Crystal record: PtAuGe8 (C222)

This crystal was modelled from PtAuSn8 (C222; itself made from AuSn4 by substitution) by replacing Sn by Ge.

PBEsol: plane-wave DFT (VASP), gave the structure
PET-OMat-S: machine-learned potential, relaxed for itself

Computing times, on virtual CPUs of a shared server
Method | k-points | One run
PBEsol (VASP) | 5×5×5 | 4.3 min on 1 CPU
SCAN (VASP) | 5×5×5 | 3 min on 2 CPUs
PET-OMat-S | n/a | under 1 s on 1 CPU
One run is the wall time to compute the 10-atom cell from scratch, at fixed geometry with those k-points, plus any analysis of its bands, orbitals and charges, which differs between methods.

The density of states is a broadened average over interpolated bands, and can be 20% or more from the value at the Fermi level itself.

The crystal is orthorhombic, C222 (No. 21), with a = 5.917 Å, b = 10.453 Å, c = 5.843 Å. Its sites are Ge 8l (0.346, 0.1364, 0.161), 8l (0.166, 0.1342, 0.650); Pt 2c (0, 1/2, 1/2); Au 2a (0, 0, 0).

At 0 K, PET-OMat-S finds no imaginary vibration in a supercell of 80 atoms.

Formation energy (eV/atom): PBEsol gives −0.041, PET-OMat-S gives −0.001
Volume per atom (Å³): PBEsol gives 18.07, PET-OMat-S gives 19.06
Bulk modulus (GPa): PET-OMat-S gives 73
Density of states within 0.4 eV of E_F (states/eV per atom): PBEsol gives 0.36

It has no band gap in PBEsol. With 7×7×6 k-points in place of 5×5×5, PBEsol gives a density of states within 0.4 eV of E_F of 0.33 states/eV per atom.